Monoclinic Sb6SSe3Te5 from first principles

The starting structure is that of Sb2Te3 (R-3m), with 1/3 of the Te replaced by Se and 1/9 of the Te replaced by S in one ordered arrangement.

How was it computed?
HSE06+D3: hybrid DFT (VASP), gave the structure
r2SCAN+D3(BJ): meta-GGA DFT (our DFT code), relaxed for itself

Computing times, on virtual CPUs of a shared AMD EPYC server
Method | k-points | One run
HSE06+D3 (VASP) | 3×3×3 | not given
r2SCAN+D3(BJ) (our DFT code) | 7×7×7 | 2.7 min on 8 CPUs
r2SCAN+D4 (our DFT code) | 7×7×7 | 97 s on 6 CPUs
OFR2 (VASP) | 7×7×7 | not given
HISS (our DFT code) | 4×4×4 | 3.8 min on 8 CPUs
One run is the wall time to compute the 15-atom cell from scratch, at fixed geometry with those k-points, plus any analysis of its bands, orbitals and charges, which differs between methods. Semilocal runs correct the energies, forces and stresses of HSE06+D3 (VASP) and HISS (our DFT code) for a coarse k-mesh, and a single run's time leaves them out.

Spin-orbit coupling is left out of the properties listed below, though the crystal holds Sb and Te. The formation energy's elemental references include the S8 molecule. HSE06+D3 (VASP): In tests on layered crystals, this functional mostly had a layer's own lattice within 1%, but put the layers 2 to 3% too far apart. The HSE06+D3 k-mesh is coarse, which can put its gap about 0.1 eV off.

Where are the atoms?
The crystal is monoclinic (Cm). Its primitive cell in extended XYZ format, in Å:
15
Lattice="0 -4.1372 0 -10.1434 2.0686 -0.0397 -1.2804 2.0686 -10.7338" pbc="T T T"
S -10.784 2.069 -7.12
Se -3.534 -2.069 -0.59
Se -7.539 0 -6.447
Se -4.502 2.069 -7.953
Sb -2.181 0 -2.044
Sb -8.201 0 -1.486
Sb -2.641 -2.069 -5.892
Sb -8.986 2.069 -5.268
Sb -3.159 0 -9.274
Sb -9.293 0 -8.495
Te -6.747 -2.069 -2.916
Te -1.334 2.069 -10.73
Te -4.146 0 -4.532
Te -0.512 -2.069 -3.539
Te -7.688 2.069 -9.863

What does the calculation predict?
Band gap (eV): HSE06+D3 gives 0.47, r2SCAN+D3(BJ) gives 0.28
Formation energy (eV/atom): r2SCAN+D3(BJ) gives −0.182
Volume per atom (Å³): HSE06+D3 gives 30.02, r2SCAN+D3(BJ) gives 30.11

In HSE06+D3 the gap is direct; the valence edge is mainly Te p and Sb s; the conduction edge is mainly Sb p.

What is known of its stability?
At 0 K, the machine-learned potential SevenNet-0+D3(BJ) finds no imaginary vibration in a supercell of 60 atoms.